Orthorhombic Ta2NbW5 from first principles

The starting structure is that of W (Pm-3n), with 1/8 of the W replaced by Nb and 1/4 of the W replaced by Ta in one ordered arrangement.

The geometry is from r2SCAN (our DFT code, 500 eV cutoff) under symmetry constraints. Values from the hybrid HSE06 (our DFT code) follow a separate relaxation.

Computing times, on virtual CPUs of a shared AMD EPYC server
Method | k-points | One run
r2SCAN (our DFT code) | 8×8×8 | 3.2 min on 1 CPU
MS-B86bl (VASP) | 8×8×8 | not given
r2SCAN+SOC (our DFT code) | 8×8×8 | 3.8 min on 4 CPUs
HSE06 (our DFT code) | 7×7×7 | 2.5 min on 8 CPUs
One run is the wall time to compute the 8-atom cell from scratch, at fixed geometry with those k-points, plus any analysis of its bands, orbitals and charges, which differs between methods.

The resistivity is only the part that phonons cause in a perfect, ordered crystal, by the Boltzmann equation with harmonic phonons and no thermal expansion. In tests, half of 74 compounds measured 1.1 to 2 times r2SCAN's value, or 1.2 to 2.1 times PBEsol's, in part from their defects. A quarter measured more, carbides often several times as much, and a few about a third less than was computed. Spin-orbit coupling is left out, and can matter with Ta or W: in tests with Ta, W, Re, Ir and Pt, leaving it out put the resistivity 4 to 36% low. The mean over directions is the inverse of the mean conductivity, and is near a polycrystal's value. HSE06 tends to make a metal's bands too wide and its moments too large, so a GGA is often nearer to measurement.

The crystal is orthorhombic (Pmm2). Its primitive cell in JSON:
{"lattice_angstrom": [[5.1417, 0.0, 0.0], [0.0, 5.1288, 0.0], [0.0, 0.0, 5.1218]], "species": ["Nb", "Ta", "Ta", "W", "W", "W", "W", "W"], "fractional": [[0.0, 0.5, 0.7478], [0.0, 0.5, 0.2529], [0.0, 0.0, 0.9989], [0.5, 0.2505, 0.0008], [0.5, 0.7495, 0.0008], [0.2519, 0.0, 0.4991], [0.7481, 0.0, 0.4991], [0.5, 0.5, 0.5006]]}

Formation energy (eV/atom): r2SCAN gives 0.089, HSE06 gives 0.098
Volume per atom (Å³): r2SCAN gives 16.88, HSE06 gives 16.79
Resistivity from phonons at 300 K (mean over directions), in μΩ cm: r2SCAN gives 44.0

It has no band gap in r2SCAN, and the states at the Fermi level are mainly W d and Ta d. It has none in HSE06 either.

At 0 K, r2SCAN finds no imaginary vibration in a supercell of 64 atoms. In r2SCAN it is unstable against its elements.